Trigonal Ti3VC2Sb2 from first principles

The starting structure is a calculated one, made by putting other elements into a structure from the Materials Project or the Crystallography Open Database and relaxing it with the learned potential PET-OMat.

The geometry is from r2SCAN (our DFT code, 500 eV cutoff) under symmetry constraints. Values from PBEsol (our DFT code) follow a separate relaxation.

Computing times, on virtual CPUs of a shared AMD EPYC server
Method | k-points | One run
r2SCAN (our DFT code) | 12×12×3 | 56 s on 1 CPU
PBEsol (our DFT code) | 12×12×3 | 36 s on 1 CPU
MS1 (VASP) | 12×12×3 | not given
r2SCAN+D3(BJ)+SOC (our DFT code) | 12×12×3 | 2.5 min on 1 CPU
HSE06 (our DFT code) | 10×10×3 | 60 s on 4 CPUs
HSE12 (our DFT code) | 10×10×3 | 69 s on 4 CPUs
PBEsol+DMFT (w2dynamics) | 14×14×4 | not given
One run is the wall time to compute the 8-atom cell from scratch, at fixed geometry with those k-points, plus any analysis of its bands, orbitals and charges, which differs between methods. DMFT's k-points and times are for primitive cells, which can have fewer atoms, and one run covers its bands and all the iterations of its loop.

The formation energy's elemental references include diamond-cubic C. The resistivity is only the part that phonons cause in a perfect, ordered crystal, by the Boltzmann equation with harmonic phonons and no thermal expansion. In tests, half of 74 compounds measured 1.1 to 2 times r2SCAN's value, or 1.2 to 2.1 times PBEsol's, in part from their defects. A quarter measured more, carbides often several times as much, and a few about a third less than was computed. The mean over directions is the inverse of the mean conductivity, and is near a polycrystal's value.

The crystal is trigonal (P3m1). Its primitive cell in extended XYZ format, in Å:
8
Lattice="3.2356 0 0 -1.6178 2.8021 0 0 0 12.8273" pbc="T T T"
C 1.618 0.934 5.49
C 1.618 0.934 11.765
Ti 0 0 12.818
Ti 0 0 4.409
Ti 0 1.868 6.579
V 0 1.868 10.806
Sb 0 0 8.775
Sb 0 1.868 2.21

Formation energy (eV/atom): r2SCAN gives −0.708, PBEsol gives −0.693
Volume per atom (Å³): r2SCAN gives 14.54, PBEsol gives 14.18
Resistivity from phonons at 300 K (mean over directions), in μΩ cm: r2SCAN gives 22.8, PBEsol gives 20.1
Bulk modulus (GPa): PBEsol gives 157

It has no band gap in r2SCAN. It has none in HSE06 or HSE12 either. Dynamical mean-field theory (PBEsol+DMFT in w2dynamics; U = 3.7 eV and J = 0.57 eV on Ti d; U = 4.9 eV and J = 0.64 eV on V d; a static U of 2 eV on Sb p) describes the paramagnet at 600 K. Such results depend on U and J, and some true Mott insulators stay metals. The paramagnet is a Fermi liquid. It has a mass enhancement of 1.1 and no large unscreened d moment.

At 0 K, r2SCAN finds no imaginary vibration in a supercell of 400 atoms.